Relaxed structures: Cd3Zn4Te7

In Cd3Zn4Te7, one Cd atom in 9 (site 2 of 3) was replaced by Cu, Ag or In. All runs used one cell of 42 atoms, in which the atoms and the lattice relaxed.

Cu substituting for Cd (site 2 of 3) in Cd3Zn4Te7 (R3m), 1 in 9, spin-polarized, relaxed in r2SCAN:
42
Lattice="-6.6262 -3.8256 0.0017 6.626 -3.8252 -0.0008 2.204 1.2725 25.514" pbc="T T T"
Te -4.419 -2.552 0.94
Te 0.002 -2.553 0.939
Te 4.416 -2.547 0.938
Zn 0 -5.102 1.772
Zn -2.208 -1.275 1.764
Zn 2.207 -1.274 1.771
Te -0.001 -5.104 4.415
Te -2.206 -1.274 4.409
Te 2.205 -1.274 4.414
Cd -2.209 -3.824 5.529
Cd 2.209 -3.826 5.528
Cd -0.002 -0.001 5.545
Te -2.21 -3.826 8.348
Te 2.208 -3.826 8.347
Te -0.001 -0.001 8.365
Zn -0.001 -2.558 9.194
Zn -4.413 -2.548 9.195
Zn 4.411 -2.547 9.193
Te -0.001 -2.564 11.839
Te -4.407 -2.544 11.84
Te 4.405 -2.544 11.838
Zn -0.001 -5.117 12.687
Zn -2.196 -1.268 12.686
Zn 2.194 -1.268 12.686
Te -0.003 -5.278 15.317
Te -2.06 -1.189 15.317
Te 2.054 -1.189 15.316
Cd -2.211 -3.827 16.273
Cd 2.206 -3.827 16.272
Cu -0.003 -0.002 16.258
Te -0.006 -0.003 18.84
Te -2.214 -3.829 19.092
Te 2.203 -3.828 19.092
Cd -4.495 -2.595 20.141
Cd 4.485 -2.595 20.139
Cd -0.005 -2.469 20.14
Te -4.43 -2.558 22.967
Te 4.419 -2.557 22.965
Te -0.005 -2.545 22.966
Zn -0.006 -5.102 23.803
Zn -2.215 -1.279 23.803
Zn 2.204 -1.279 23.802

Cu substituting for Cd (site 2 of 3) in Cd3Zn4Te7 (R3m), 1 in 9, spin-polarized, relaxed in PBEsol:
42
Lattice="-6.5721 -3.7944 0.0044 6.5718 -3.794 -0.0022 2.1781 1.2575 25.2331" pbc="T T T"
Te -4.384 -2.531 0.93
Te 0.002 -2.532 0.928
Te 4.38 -2.526 0.926
Zn -2.19 -1.264 1.741
Zn 2.189 -1.264 1.748
Zn -0.001 -5.061 1.75
Te -0.003 -5.064 4.372
Te -2.19 -1.264 4.366
Te 2.185 -1.264 4.37
Cd -2.193 -3.794 5.472
Cd 2.19 -3.796 5.47
Cd -0.004 -0.002 5.487
Te -2.194 -3.796 8.261
Te 2.187 -3.796 8.259
Te -0.004 -0.002 8.277
Zn -4.379 -2.528 9.098
Zn -0.004 -2.538 9.095
Zn 4.372 -2.528 9.093
Te -4.375 -2.526 11.721
Te -0.004 -2.544 11.719
Te 4.367 -2.526 11.716
Zn -0.004 -5.074 12.558
Zn -2.183 -1.26 12.557
Zn 2.176 -1.261 12.556
Te -0.008 -5.242 15.165
Te -2.044 -1.18 15.166
Te 2.028 -1.179 15.163
Cd -2.197 -3.799 16.083
Cd 2.184 -3.798 16.081
Cu -0.007 -0.004 16.086
Te -0.01 -0.006 18.632
Te -2.202 -3.802 18.879
Te 2.179 -3.8 18.877
Cd -4.46 -2.575 19.908
Cd 4.441 -2.577 19.905
Cd -0.011 -2.454 19.907
Te -4.403 -2.542 22.708
Te -0.014 -2.529 22.708
Te 4.374 -2.541 22.705
Zn -0.014 -5.064 23.53
Zn -2.207 -1.274 23.529
Zn 2.179 -1.274 23.527

Ag substituting for Cd (site 2 of 3) in Cd3Zn4Te7 (R3m), 1 in 9, spin-polarized, relaxed in r2SCAN:
42
Lattice="-6.644 -3.8359 0.0018 6.6437 -3.8354 -0.0009 2.2096 1.2757 25.657" pbc="T T T"
Te -4.429 -2.557 0.969
Te -0.001 -2.557 0.968
Te 4.429 -2.557 0.967
Zn 0 -5.115 1.792
Zn -2.215 -1.279 1.793
Zn 2.214 -1.278 1.791
Te -0.001 -5.115 4.436
Te -2.215 -1.279 4.437
Te 2.214 -1.279 4.435
Cd -2.215 -3.836 5.548
Cd 2.214 -3.836 5.547
Cd 0 0 5.548
Te -2.216 -3.836 8.368
Te 2.214 -3.836 8.368
Te -0.001 -0.001 8.368
Zn -4.43 -2.557 9.204
Zn -0.001 -2.558 9.203
Zn 4.428 -2.557 9.202
Te -4.434 -2.56 11.85
Te -0.001 -2.554 11.848
Te 4.431 -2.559 11.847
Zn -0.001 -5.106 12.69
Zn -2.223 -1.283 12.69
Zn 2.221 -1.283 12.689
Te -0.003 -5.175 15.318
Te -2.167 -1.251 15.318
Te 2.16 -1.25 15.317
Cd -2.217 -3.838 16.379
Cd 2.212 -3.837 16.378
Ag -0.004 -0.002 16.433
Te -2.221 -3.839 19.203
Te 2.209 -3.839 19.202
Te -0.006 -0.004 19.169
Cd -4.46 -2.575 20.316
Cd 4.449 -2.575 20.315
Cd -0.006 -2.531 20.316
Te -4.432 -2.559 23.145
Te -0.006 -2.563 23.145
Te 4.421 -2.559 23.144
Zn -0.006 -5.121 23.973
Zn -2.218 -1.28 23.973
Zn 2.206 -1.28 23.972

Ag substituting for Cd (site 2 of 3) in Cd3Zn4Te7 (R3m), 1 in 9, spin-polarized, relaxed in PBEsol:
42
Lattice="-6.5878 -3.8035 0.0039 6.5877 -3.8032 -0.0019 2.1848 1.2614 25.3788" pbc="T T T"
Te -4.392 -2.536 0.958
Te -0.001 -2.536 0.956
Te 4.392 -2.536 0.954
Zn 0 -5.071 1.77
Zn -2.196 -1.268 1.77
Zn 2.196 -1.268 1.768
Te -0.002 -5.073 4.394
Te -2.198 -1.269 4.394
Te 2.193 -1.269 4.392
Cd -2.198 -3.805 5.493
Cd 2.194 -3.804 5.491
Cd -0.002 -0.001 5.491
Te -2.2 -3.805 8.283
Te 2.192 -3.805 8.281
Te -0.003 -0.002 8.282
Zn -4.395 -2.537 9.108
Zn -0.003 -2.538 9.106
Zn 4.388 -2.537 9.104
Te -4.399 -2.54 11.733
Te -0.003 -2.533 11.73
Te 4.393 -2.54 11.729
Zn -0.003 -5.063 12.563
Zn -2.207 -1.274 12.561
Zn 2.201 -1.274 12.561
Te -0.007 -5.141 15.169
Te -2.148 -1.24 15.169
Te 2.132 -1.239 15.168
Cd -2.202 -3.808 16.199
Cd 2.189 -3.806 16.197
Ag -0.008 -0.005 16.246
Te -0.012 -0.007 18.944
Te -2.206 -3.81 18.995
Te 2.185 -3.809 18.993
Cd -4.429 -2.557 20.086
Cd 4.409 -2.557 20.085
Cd -0.01 -2.51 20.087
Te -4.401 -2.541 22.887
Te -0.011 -2.545 22.887
Te 4.378 -2.541 22.885
Zn -0.011 -5.081 23.703
Zn -2.205 -1.273 23.703
Zn 2.182 -1.273 23.701

In substituting for Cd (site 2 of 3) in Cd3Zn4Te7 (R3m), 1 in 9, relaxed in r2SCAN:
42
Lattice="-6.6697 -3.8507 0.0032 6.6707 -3.8525 -0.0016 2.214 1.2783 25.8419" pbc="T T T"
Te -4.447 -2.567 1.004
Te -0.007 -2.566 1.003
Te 4.445 -2.575 1.001
Zn -0.002 -5.136 1.819
Zn -2.227 -1.286 1.833
Zn 2.222 -1.286 1.818
Te -0.002 -5.134 4.465
Te -2.228 -1.287 4.476
Te 2.224 -1.287 4.464
Cd -2.225 -3.855 5.571
Cd 2.22 -3.852 5.57
Cd 0.001 0 5.556
Te -2.223 -3.852 8.4
Te 2.223 -3.852 8.398
Te 0.001 0.001 8.382
Zn -4.45 -2.569 9.216
Zn 0 -2.562 9.213
Zn 4.452 -2.571 9.211
Te -4.457 -2.573 11.877
Te 0 -2.554 11.874
Te 4.459 -2.575 11.872
Zn 0.001 -5.124 12.676
Zn -2.231 -1.288 12.68
Zn 2.234 -1.289 12.674
Te -0.002 -5.109 15.343
Te -2.243 -1.295 15.349
Te 2.245 -1.299 15.342
Cd -2.225 -3.852 16.522
Cd 2.223 -3.853 16.52
In 0.005 0.003 16.616
Te 2.21 -3.859 19.349
Te -2.236 -3.86 19.35
Te -0.017 -0.01 19.569
Cd -0.013 -2.629 20.548
Cd -4.415 -2.549 20.545
Cd 4.387 -2.549 20.546
Te -4.449 -2.568 23.366
Te -0.013 -2.589 23.368
Te 4.422 -2.57 23.366
Zn -0.012 -5.148 24.198
Zn -2.233 -1.289 24.197
Zn 2.206 -1.289 24.196

In substituting for Cd (site 2 of 3) in Cd3Zn4Te7 (R3m), 1 in 9, relaxed in PBEsol:
42
Lattice="-6.6328 -3.8295 0.0024 6.6347 -3.8326 -0.0012 2.204 1.2725 25.421" pbc="T T T"
Te -4.423 -2.553 0.987
Te -0.001 -2.554 0.987
Te 4.423 -2.557 0.986
Zn 0.001 -5.108 1.785
Zn -2.212 -1.277 1.79
Zn 2.212 -1.278 1.784
Te -0.001 -5.107 4.41
Te -2.214 -1.278 4.415
Te 2.211 -1.279 4.409
Cd -2.211 -3.832 5.487
Cd 2.21 -3.832 5.486
Cd 0 0 5.48
Te -2.213 -3.832 8.287
Te 2.21 -3.833 8.285
Te -0.001 -0.001 8.278
Zn -4.425 -2.555 9.066
Zn -0.001 -2.552 9.065
Zn 4.424 -2.557 9.064
Te -4.428 -2.557 11.719
Te 4.426 -2.559 11.716
Te -0.002 -2.55 11.717
Zn 0 -5.105 12.443
Zn -2.215 -1.279 12.444
Zn 2.213 -1.28 12.442
Te -0.003 -5.061 15.119
Te -2.253 -1.301 15.121
Te 2.25 -1.305 15.118
In 0.001 0.001 16.244
Cd -2.214 -3.831 16.291
Cd 2.21 -3.834 16.289
Te -2.218 -3.835 19.068
Te 2.204 -3.836 19.067
Te -0.01 -0.006 19.116
Cd -0.006 -2.58 20.194
Cd -4.412 -2.547 20.192
Cd 4.398 -2.548 20.193
Te -4.429 -2.557 22.975
Te -0.008 -2.561 22.976
Te 4.413 -2.559 22.975
Zn -0.006 -5.113 23.78
Zn -2.219 -1.281 23.779
Zn 2.203 -1.281 23.778
